Relaxed structures: BaBiO3

Shear strain was applied to BaBiO3 between [010] and [100]. The strain is the decrease of the right angle between them, in hundredths of a radian. Only the atoms relaxed in the strained cells.

BaBiO3 (C2/m), relaxed in BLYP (SIESTA):
{"group": "C2/m", "cell": {"a": 10.977, "b": 6.346, "c": 6.394, "beta": 125.19}, "sites": [["Ba", "4i", 0.249, 0, 0.7377], ["Bi", "2a", 0, 0, 0], ["Bi", "2d", 0, 0.5, 0.5], ["O", "4i", 0.2431, 0.5, 0.8296], ["O", "8j", 0.0497, 0.2539, 0.3071]]}

BaBiO3 (C2/m), +1.8% shear strain between [010] and [100], relaxed in r2SCAN (VASP):
{"group": "P-1", "cell": {"a": 6.104, "b": 6.157, "c": 6.163, "alpha": 60.36, "beta": 60.87, "gamma": 60.74}, "sites": [["Ba", "2i", 0.245, 0.2491, 0.2577], ["Bi", "1a", 0, 0, 0], ["Bi", "1h", 0.5, 0.5, 0.5], ["O", "2i", 0.2091, 0.3093, 0.7011], ["O", "2i", 0.2341, 0.7845, 0.6963], ["O", "2i", 0.3331, 0.7464, 0.1877]]}

BaBiO3 (C2/m), +1.8% shear strain between [010] and [100], relaxed in PBEsol (VASP):
{"group": "P-1", "cell": {"a": 6.07, "b": 6.127, "c": 6.137, "alpha": 60.39, "beta": 60.91, "gamma": 60.73}, "sites": [["Ba", "2i", 0.2429, 0.2488, 0.2601], ["Bi", "1a", 0, 0, 0], ["Bi", "1h", 0.5, 0.5, 0.5], ["O", "2i", 0.205, 0.3111, 0.6966], ["O", "2i", 0.2267, 0.7902, 0.6927], ["O", "2i", 0.3395, 0.7461, 0.1795]]}

BaBiO3 (C2/m), +1.8% shear strain between [010] and [100], relaxed in BLYP (SIESTA):
{"group": "P-1", "cell": {"a": 6.291, "b": 6.346, "c": 6.357, "alpha": 60.39, "beta": 60.73, "gamma": 60.75}, "sites": [["Ba", "2i", 0.2401, 0.2498, 0.262], ["Bi", "1a", 0, 0, 0], ["Bi", "1h", 0.5, 0.5, 0.5], ["O", "2i", 0.1997, 0.3103, 0.6964], ["O", "2i", 0.216, 0.7974, 0.6915], ["O", "2i", 0.3422, 0.7461, 0.1708]]}

BaBiO3 (C2/m), +3.6% shear strain between [010] and [100], relaxed in r2SCAN (VASP):
{"group": "P-1", "cell": {"a": 6.056, "b": 6.148, "c": 6.158, "alpha": 60.61, "beta": 61.52, "gamma": 61.22}, "sites": [["Ba", "2i", 0.252, 0.2556, 0.2456], ["Bi", "1a", 0, 0, 0], ["Bi", "1h", 0.5, 0.5, 0.5], ["O", "2i", 0.1898, 0.7122, 0.3288], ["O", "2i", 0.2707, 0.6989, 0.7821], ["O", "2i", 0.3235, 0.1975, 0.7679]]}

BaBiO3 (C2/m), +3.6% shear strain between [010] and [100], relaxed in PBEsol (VASP):
{"group": "P-1", "cell": {"a": 6.022, "b": 6.122, "c": 6.127, "alpha": 60.64, "beta": 61.51, "gamma": 61.26}, "sites": [["Ba", "2i", 0.253, 0.2576, 0.2432], ["Bi", "1a", 0, 0, 0], ["Bi", "1h", 0.5, 0.5, 0.5], ["O", "2i", 0.1826, 0.7091, 0.3339], ["O", "2i", 0.271, 0.6961, 0.7873], ["O", "2i", 0.3286, 0.1908, 0.7732]]}

BaBiO3 (C2/m), +3.6% shear strain between [010] and [100], relaxed in BLYP (SIESTA):
{"group": "P-1", "cell": {"a": 6.242, "b": 6.341, "c": 6.347, "alpha": 60.64, "beta": 61.53, "gamma": 61.07}, "sites": [["Ba", "2i", 0.2574, 0.2569, 0.2397], ["Bi", "1a", 0, 0, 0], ["Bi", "1h", 0.5, 0.5, 0.5], ["O", "2i", 0.1702, 0.7196, 0.3401], ["O", "2i", 0.2844, 0.6966, 0.7935], ["O", "2i", 0.322, 0.1905, 0.7876]]}

BaBiO3 (C2/m), +5.4% shear strain between [010] and [100], relaxed in r2SCAN (VASP):
{"group": "P-1", "cell": {"a": 6.008, "b": 6.133, "c": 6.159, "alpha": 60.86, "beta": 62.31, "gamma": 61.57}, "sites": [["Ba", "2i", 0.2506, 0.2561, 0.2467], ["Bi", "1a", 0, 0, 0], ["Bi", "1h", 0.5, 0.5, 0.5], ["O", "2i", 0.188, 0.7097, 0.3295], ["O", "2i", 0.2689, 0.6988, 0.7816], ["O", "2i", 0.3259, 0.1958, 0.7661]]}

BaBiO3 (C2/m), +5.4% shear strain between [010] and [100], relaxed in PBEsol (VASP):
{"group": "P-1", "cell": {"a": 5.975, "b": 6.107, "c": 6.129, "alpha": 60.88, "beta": 62.29, "gamma": 61.61}, "sites": [["Ba", "2i", 0.2512, 0.2581, 0.2444], ["Bi", "1a", 0, 0, 0], ["Bi", "1h", 0.5, 0.5, 0.5], ["O", "2i", 0.1811, 0.7071, 0.3343], ["O", "2i", 0.2683, 0.6953, 0.7875], ["O", "2i", 0.3312, 0.189, 0.7703]]}

BaBiO3 (C2/m), +5.4% shear strain between [010] and [100], relaxed in BLYP (SIESTA):
{"group": "P-1", "cell": {"a": 6.193, "b": 6.325, "c": 6.348, "alpha": 60.89, "beta": 62.31, "gamma": 61.42}, "sites": [["Ba", "2i", 0.2546, 0.2586, 0.2407], ["Bi", "1a", 0, 0, 0], ["Bi", "1h", 0.5, 0.5, 0.5], ["O", "2i", 0.17, 0.7137, 0.3395], ["O", "2i", 0.2763, 0.6952, 0.7942], ["O", "2i", 0.3276, 0.1861, 0.7833]]}
